Relaxed structures: Hf6MnZn5

Films of Hf6MnZn5 with (001) faces were cut to different thicknesses. Each has the bulk's composition, and bare surfaces. Indices refer to the conventional cell of the ordered crystal (Immm). On the cubic axes of the simpler crystal in which Mn and Zn aren't told apart, (001) is of the type {110}. The in-plane lattice was held at the bulk's, and all atoms relaxed.

Hf6MnZn5 (Immm), relaxed in r2SCAN+rVV10:
{"group": "Immm", "cell": {"a": 4.597, "b": 6.512, "c": 13.725}, "sites": [["Hf", "4g", 0, 0.2411, 0], ["Hf", "8l", 0, 0.2558, 0.3377], ["Mn", "2b", 0, 0.5, 0.5], ["Zn", "2c", 0, 0, 0.5], ["Zn", "4i", 0, 0, 0.1711], ["Zn", "4j", 0, 0.5, 0.1667]]}

The (001) surface of Hf6MnZn5 (Immm), 6.8 Å film, relaxed in r2SCAN:
12
Lattice="4.6146 0 0 0 6.5369 0 0 0 17.7286" pbc="T T F"
Zn 2.307 3.268 6.299
Zn 2.307 0 6.611
Hf 0 1.746 6.706
Hf 0 4.791 6.706
Zn 0 0 8.864
Hf 2.307 1.722 8.864
Mn 0 3.268 8.864
Hf 2.307 4.815 8.864
Hf 0 1.746 11.022
Hf 0 4.791 11.022
Zn 2.307 0 11.118
Zn 2.307 3.268 11.429

The (001) surface of Hf6MnZn5 (Immm), 6.8 Å film, relaxed in PBEsol:
12
Lattice="4.5824 0 0 0 6.4986 0 0 0 17.7286" pbc="T T F"
Zn 2.291 3.249 6.29
Zn 2.291 0 6.612
Hf 0 1.743 6.758
Hf 0 4.756 6.758
Zn 0 0 8.864
Hf 2.291 1.704 8.864
Mn 0 3.249 8.864
Hf 2.291 4.794 8.864
Hf 0 1.743 10.97
Hf 0 4.756 10.97
Zn 2.291 0 11.117
Zn 2.291 3.249 11.439

The (001) surface of Hf6MnZn5 (Immm), 6.8 Å film, relaxed in r2SCAN+rVV10:
12
Lattice="4.5975 0 0 0 6.5124 0 0 0 17.7286" pbc="T T F"
Zn 2.299 3.256 6.324
Zn 2.299 0 6.612
Hf 0 1.733 6.704
Hf 0 4.78 6.704
Zn 0 0 8.864
Hf 2.299 1.713 8.864
Mn 0 3.256 8.864
Hf 2.299 4.799 8.864
Hf 0 1.733 11.024
Hf 0 4.78 11.024
Zn 2.299 0 11.117
Zn 2.299 3.256 11.404

The (001) surface of Hf6MnZn5 (Immm), 13.7 Å film, relaxed in r2SCAN:
24
Lattice="4.6146 0 0 0 6.5369 0 0 0 24.5608" pbc="T T F"
Zn 2.307 3.268 6.208
Zn 2.307 0 6.603
Hf 0 1.767 6.679
Hf 0 4.77 6.679
Hf 2.307 1.723 8.813
Mn 0 3.268 8.848
Hf 2.307 4.814 8.813
Zn 0 0 8.859
Zn 2.307 0 11.098
Hf 0 1.665 11.087
Hf 0 4.871 11.087
Zn 2.307 3.268 11.181
Zn 0 0 13.38
Hf 2.307 1.603 13.474
Zn 0 3.268 13.463
Hf 2.307 4.934 13.474
Mn 2.307 0 15.713
Hf 0 1.545 15.748
Zn 2.307 3.268 15.701
Hf 0 4.991 15.748
Hf 2.307 1.501 17.882
Hf 2.307 5.036 17.882
Zn 0 3.268 17.957
Zn 0 0 18.353

The (001) surface of Hf6MnZn5 (Immm), 13.7 Å film, relaxed in PBEsol:
24
Lattice="4.5824 0 0 0 6.4986 0 0 0 24.5608" pbc="T T F"
Zn 2.291 3.249 6.197
Zn 2.291 0 6.637
Hf 0 1.771 6.758
Hf 0 4.728 6.758
Hf 2.291 1.717 8.836
Hf 2.291 4.782 8.836
Zn 0 0 8.893
Mn 0 3.249 8.876
Zn 2.291 0 11.104
Hf 0 1.659 11.093
Hf 0 4.839 11.093
Zn 2.291 3.249 11.203
Zn 0 0 13.358
Hf 2.291 1.59 13.468
Zn 0 3.249 13.457
Hf 2.291 4.909 13.468
Mn 2.291 0 15.685
Hf 0 1.533 15.724
Zn 2.291 3.249 15.667
Hf 0 4.966 15.724
Hf 2.291 1.478 17.803
Hf 2.291 5.02 17.803
Zn 0 3.249 17.924
Zn 0 0 18.364

The (001) surface of Hf6MnZn5 (Immm), 13.7 Å film, relaxed in r2SCAN+rVV10:
24
Lattice="4.5975 0 0 0 6.5124 0 0 0 24.5608" pbc="T T F"
Zn 2.299 3.256 6.285
Zn 2.299 0 6.612
Hf 0 1.744 6.685
Hf 0 4.769 6.685
Hf 2.299 1.711 8.83
Mn 0 3.256 8.849
Hf 2.299 4.801 8.83
Zn 0 0 8.871
Zn 2.299 0 11.107
Hf 0 1.659 11.091
Hf 0 4.854 11.091
Zn 2.299 3.256 11.188
Zn 0 0 13.373
Hf 2.299 1.598 13.469
Zn 0 3.256 13.454
Hf 2.299 4.915 13.469
Mn 2.299 0 15.712
Hf 0 1.545 15.731
Zn 2.299 3.256 15.69
Hf 0 4.967 15.731
Hf 2.299 1.513 17.876
Zn 0 3.256 17.949
Hf 2.299 5 17.876
Zn 0 0 18.276

The (001) surface of Hf6MnZn5 (Immm), 20.5 Å film, relaxed in r2SCAN:
36
Lattice="4.6146 0 0 0 6.5369 0 0 0 31.3931" pbc="T T F"
Zn 2.307 3.268 6.226
Zn 2.307 0 6.572
Hf 0 1.757 6.644
Hf 0 4.78 6.644
Zn 0 0 8.828
Hf 2.307 1.72 8.792
Mn 0 3.268 8.807
Hf 2.307 4.816 8.792
Zn 2.307 0 11.081
Hf 0 1.665 11.053
Hf 0 4.872 11.053
Zn 2.307 3.268 11.17
Zn 0 0 13.35
Zn 0 3.268 13.404
Hf 2.307 1.595 13.459
Hf 2.307 4.942 13.459
Mn 2.307 0 15.697
Hf 0 1.577 15.697
Zn 2.307 3.268 15.697
Hf 0 4.96 15.697
Hf 2.307 1.595 17.934
Hf 2.307 4.942 17.934
Zn 0 0 18.043
Zn 0 3.268 17.989
Zn 2.307 3.268 20.224
Zn 2.307 0 20.312
Hf 0 1.665 20.34
Hf 0 4.872 20.34
Zn 0 0 22.565
Hf 2.307 1.72 22.601
Mn 0 3.268 22.586
Hf 2.307 4.816 22.601
Hf 0 1.757 24.75
Hf 0 4.78 24.75
Zn 2.307 0 24.822
Zn 2.307 3.268 25.167

The (001) surface of Hf6MnZn5 (Immm), 20.5 Å film, relaxed in PBEsol:
36
Lattice="4.5824 0 0 0 6.4986 0 0 0 31.3931" pbc="T T F"
Zn 2.291 3.249 6.209
Zn 2.291 0 6.638
Hf 0 1.768 6.755
Hf 0 4.731 6.755
Hf 2.291 1.716 8.842
Hf 2.291 4.782 8.842
Zn 0 0 8.889
Mn 0 3.249 8.869
Zn 2.291 0 11.114
Hf 0 1.66 11.083
Hf 0 4.839 11.083
Zn 2.291 3.249 11.221
Zn 0 0 13.349
Zn 0 3.249 13.422
Hf 2.291 1.58 13.484
Hf 2.291 4.918 13.484
Mn 2.291 0 15.697
Hf 0 1.561 15.697
Zn 2.291 3.249 15.697
Hf 0 4.938 15.697
Hf 2.291 1.58 17.909
Hf 2.291 4.918 17.909
Zn 0 0 18.045
Zn 0 3.249 17.971
Zn 2.291 3.249 20.172
Zn 2.291 0 20.28
Hf 0 1.66 20.311
Hf 0 4.839 20.311
Zn 0 0 22.505
Mn 0 3.249 22.525
Hf 2.291 1.716 22.552
Hf 2.291 4.782 22.552
Hf 0 1.768 24.638
Hf 0 4.731 24.638
Zn 2.291 0 24.755
Zn 2.291 3.249 25.184

The (001) surface of Hf6MnZn5 (Immm), 20.5 Å film, relaxed in r2SCAN+rVV10:
36
Lattice="4.5975 0 0 0 6.5124 0 0 0 31.3931" pbc="T T F"
Zn 2.299 3.256 6.305
Zn 2.299 0 6.594
Hf 0 1.736 6.661
Hf 0 4.776 6.661
Hf 2.299 1.709 8.821
Mn 0 3.256 8.823
Hf 2.299 4.803 8.821
Zn 0 0 8.851
Zn 2.299 0 11.101
Hf 0 1.657 11.071
Hf 0 4.855 11.071
Zn 2.299 3.256 11.186
Zn 0 0 13.36
Zn 0 3.256 13.412
Hf 2.299 1.59 13.466
Hf 2.299 4.922 13.466
Mn 2.299 0 15.697
Hf 0 1.573 15.697
Zn 2.299 3.256 15.697
Hf 0 4.94 15.697
Hf 2.299 1.59 17.927
Hf 2.299 4.922 17.927
Zn 0 0 18.033
Zn 0 3.256 17.981
Zn 2.299 3.256 20.207
Zn 2.299 0 20.292
Hf 0 1.657 20.322
Hf 0 4.855 20.322
Zn 0 0 22.542
Hf 2.299 1.709 22.572
Mn 0 3.256 22.57
Hf 2.299 4.803 22.572
Hf 0 1.736 24.732
Hf 0 4.776 24.732
Zn 2.299 0 24.799
Zn 2.299 3.256 25.089
